Monoclinic Cd5SnS5Se from first principles

Cd5SnS5Se was modelled from Cd5ZnS5Se (Cm; itself made from CdS by substitution) by replacing Zn by Sn.

Method
r2SCAN: meta-GGA DFT (VASP), gave the structure
HSE06@PBE: hybrid DFT (GPAW), at the r2SCAN geometry
PBEsol: plane-wave DFT (VASP), relaxed for itself

Computing times, on virtual CPUs of a shared Intel Xeon server
Method | k-points | One run
r2SCAN (VASP) | 7×7×3 | not given
PBEsol (VASP) | 7×7×3 | not given
GLLB-SC (GPAW) | 7×7×3 | 3 min on 8 CPUs
HSE06@PBE (GPAW) | 4×4×2 | 8.6 min on 8 CPUs
One run is the wall time to compute the 12-atom cell from scratch, at fixed geometry with those k-points, plus any analysis of its bands, orbitals and charges, which differs between methods.

The formation energy's elemental references include the S8 molecule.

Structure
The crystal is monoclinic, Cm (No. 8), with a = 15.243 Å, b = 4.226 Å, c = 10.482 Å, β = 110.7°. Its sites are S 2a (0.0238, 0, 0.6244), 2a (0.0742, 0, 0.2597), 2a (0.3467, 0, 0.3105), 2a (0.3744, 0, 0.9417), 2a (0.6543, 0, 0.9746); Sn 2a (0.9261, 0, 0.8221); Se 2a (0.7571, 0, 0.6113); Cd 2a (0.6163, 0, 0.7114), 2a (0.9486, 0, 0.3699), 2a (0.2383, 0, 0.4487), 2a (0.2510, 0, 0.0575), 2a (0.5433, 0, 0.1142). Sn has 3 S at 2.71 to 2.95 and 1 Se at 2.74 Å.

Properties
Band gap (eV): r2SCAN gives 1.53, HSE06@PBE gives 1.84, PBEsol gives 1.20
Formation energy (eV/atom): r2SCAN gives −0.681, PBEsol gives −0.532
Volume per atom (Å³): r2SCAN gives 26.32, PBEsol gives 25.52
Harmonic-mean electron mass (m_e): r2SCAN gives 0.371, PBEsol gives 0.348

In r2SCAN the gap is indirect; the valence edge is mainly S p and Sn s; the conduction edge is mainly Cd s and S s.

Stability
At 0 K, the machine-learned potential PET-OMat-S+D3(BJ) finds no imaginary vibration in a supercell of 24 atoms.